Relaxed structures: HfZrGe2O8

Biaxial strain was applied to HfZrGe2O8 in the (001) plane. Positive strain is tensile. The atoms and the rest of the lattice relaxed, so that the only stress is the imposed one.

HfZrGe2O8 (I-4), +1% biaxial strain in the (001) plane, relaxed in PBE (VASP):
{"group": "I-4", "cell": {"a": 4.95, "c": 10.555}, "sites": [["Ge", "2a", 0, 0, 0], ["Ge", "2d", 0, 0.5, 0.75], ["Hf", "2c", 0, 0.5, 0.25], ["O", "8g", 0.1712, 0.2694, 0.0823], ["O", "8g", 0.1744, 0.769, 0.6689], ["Zr", "2b", 0, 0, 0.5]]}

HfZrGe2O8 (I-4), +2% biaxial strain in the (001) plane, relaxed in PBE (VASP):
{"group": "I-4", "cell": {"a": 4.999, "c": 10.469}, "sites": [["Ge", "2a", 0, 0, 0], ["Ge", "2d", 0, 0.5, 0.75], ["Hf", "2c", 0, 0.5, 0.25], ["O", "8g", 0.1692, 0.27, 0.0823], ["O", "8g", 0.1725, 0.7695, 0.6689], ["Zr", "2b", 0, 0, 0.5]]}

HfZrGe2O8 (I-4), +3% biaxial strain in the (001) plane, relaxed in PBE (VASP):
{"group": "I-4", "cell": {"a": 5.048, "c": 10.386}, "sites": [["Ge", "2a", 0, 0, 0], ["Ge", "2d", 0, 0.5, 0.75], ["Hf", "2c", 0, 0.5, 0.25], ["O", "8g", 0.1669, 0.2706, 0.0824], ["O", "8g", 0.1703, 0.7699, 0.6688], ["Zr", "2b", 0, 0, 0.5]]}

HfZrGe2O8 (I-4), +3% biaxial strain in the (001) plane, other dimensions held, relaxed in PBE (VASP):
{"group": "I-4", "cell": {"a": 5.048, "c": 10.643}, "sites": [["Ge", "2a", 0, 0, 0], ["Ge", "2d", 0, 0.5, 0.75], ["Hf", "2c", 0, 0.5, 0.25], ["O", "8g", 0.1692, 0.2707, 0.0808], ["O", "8g", 0.1726, 0.7702, 0.6704], ["Zr", "2b", 0, 0, 0.5]]}
